Relaxed structures: Hf5BN4

In Hf5BN4 at 6 GPa, every B atom was replaced by C, Al or Ga. Each began in the structure of Hf5BN4, and the atoms and the lattice relaxed at 6 GPa within its symmetry.

Hf5BN4 (I4/m), at 6 GPa, relaxed in OFR2 (VASP):
{"group": "I4/m", "cell": {"a": 7.166, "c": 4.51}, "sites": [["B", "2b", 0, 0, 0.5], ["Hf", "2a", 0, 0, 0], ["Hf", "8h", 0.099, 0.699, 0.5], ["N", "8h", 0.1018, 0.6986, 0]]}

Hf5BN4 (I4/m), at 6 GPa, relaxed in r2SCAN+SOC (our DFT code):
{"group": "I4/m", "cell": {"a": 7.202, "c": 4.53}, "sites": [["B", "2b", 0, 0, 0.5], ["Hf", "2a", 0, 0, 0], ["Hf", "8h", 0.0982, 0.7002, 0.5], ["N", "8h", 0.1017, 0.698, 0]]}

Hf5CN4 (I4/m), at 6 GPa, relaxed in r2SCAN (our DFT code):
{"group": "I4/m", "cell": {"a": 7.15, "c": 4.509}, "sites": [["C", "2b", 0, 0, 0.5], ["Hf", "2a", 0, 0, 0], ["Hf", "8h", 0.0979, 0.703, 0.5], ["N", "8h", 0.1002, 0.6994, 0]]}

Hf5CN4 (I4/m), at 6 GPa, relaxed in PBEsol (our DFT code):
{"group": "I4/m", "cell": {"a": 7.11, "c": 4.485}, "sites": [["C", "2b", 0, 0, 0.5], ["Hf", "2a", 0, 0, 0], ["Hf", "8h", 0.0985, 0.702, 0.5], ["N", "8h", 0.1004, 0.6997, 0]]}

Hf5CN4 (I4/m), at 6 GPa, relaxed in r2SCAN+SOC (our DFT code):
{"group": "I4/m", "cell": {"a": 7.147, "c": 4.506}, "sites": [["C", "2b", 0, 0, 0.5], ["Hf", "2a", 0, 0, 0], ["Hf", "8h", 0.0978, 0.7031, 0.5], ["N", "8h", 0.1001, 0.6994, 0]]}

Hf5CN4 (I4/m), at 6 GPa, relaxed in HSE06 (our DFT code):
{"group": "I4/m", "cell": {"a": 7.145, "c": 4.506}, "sites": [["C", "2b", 0, 0, 0.5], ["Hf", "2a", 0, 0, 0], ["Hf", "8h", 0.0979, 0.7028, 0.5], ["N", "8h", 0.1002, 0.6994, 0]]}

Hf5AlN4 (I4/m), at 6 GPa, relaxed in r2SCAN (our DFT code):
{"group": "I4/m", "cell": {"a": 7.389, "c": 4.698}, "sites": [["Al", "2b", 0, 0, 0.5], ["Hf", "2a", 0, 0, 0], ["Hf", "8h", 0.1129, 0.6802, 0.5], ["N", "8h", 0.1057, 0.6931, 0]]}

Hf5AlN4 (I4/m), at 6 GPa, relaxed in PBEsol (our DFT code):
{"group": "I4/m", "cell": {"a": 7.34, "c": 4.674}, "sites": [["Al", "2b", 0, 0, 0.5], ["Hf", "2a", 0, 0, 0], ["Hf", "8h", 0.1143, 0.6779, 0.5], ["N", "8h", 0.107, 0.6946, 0]]}

Hf5AlN4 (I4/m), at 6 GPa, relaxed in r2SCAN+SOC (our DFT code):
{"group": "I4/m", "cell": {"a": 7.385, "c": 4.695}, "sites": [["Al", "2b", 0, 0, 0.5], ["Hf", "2a", 0, 0, 0], ["Hf", "8h", 0.1128, 0.6802, 0.5], ["N", "8h", 0.1056, 0.6931, 0]]}

Hf5AlN4 (I4/m), at 6 GPa, relaxed in HSE06 (our DFT code):
{"group": "I4/m", "cell": {"a": 7.386, "c": 4.7}, "sites": [["Al", "2b", 0, 0, 0.5], ["Hf", "2a", 0, 0, 0], ["Hf", "8h", 0.1126, 0.6799, 0.5], ["N", "8h", 0.1058, 0.6935, 0]]}

Hf5GaN4 (I4/m), at 6 GPa, relaxed in r2SCAN (our DFT code):
{"group": "I4/m", "cell": {"a": 7.373, "c": 4.7}, "sites": [["Ga", "2b", 0, 0, 0.5], ["Hf", "2a", 0, 0, 0], ["Hf", "8h", 0.1125, 0.681, 0.5], ["N", "8h", 0.1057, 0.6969, 0]]}

Hf5GaN4 (I4/m), at 6 GPa, relaxed in PBEsol (our DFT code):
{"group": "I4/m", "cell": {"a": 7.328, "c": 4.673}, "sites": [["Ga", "2b", 0, 0, 0.5], ["Hf", "2a", 0, 0, 0], ["Hf", "8h", 0.1132, 0.6794, 0.5], ["N", "8h", 0.1065, 0.6975, 0]]}

Hf5GaN4 (I4/m), at 6 GPa, relaxed in OFR2 (VASP):
{"group": "I4/m", "cell": {"a": 7.33, "c": 4.671}, "sites": [["Ga", "2b", 0, 0, 0.5], ["Hf", "2a", 0, 0, 0], ["Hf", "8h", 0.1124, 0.6803, 0.5], ["N", "8h", 0.1063, 0.6976, 0]]}

Hf5GaN4 (I4/m), at 6 GPa, relaxed in r2SCAN+SOC (our DFT code):
{"group": "I4/m", "cell": {"a": 7.369, "c": 4.699}, "sites": [["Ga", "2b", 0, 0, 0.5], ["Hf", "2a", 0, 0, 0], ["Hf", "8h", 0.1123, 0.681, 0.5], ["N", "8h", 0.1057, 0.6968, 0]]}

Hf5GaN4 (I4/m), at 6 GPa, relaxed in HSE06 (our DFT code):
{"group": "I4/m", "cell": {"a": 7.372, "c": 4.703}, "sites": [["Ga", "2b", 0, 0, 0.5], ["Hf", "2a", 0, 0, 0], ["Hf", "8h", 0.1125, 0.6808, 0.5], ["N", "8h", 0.1057, 0.6967, 0]]}
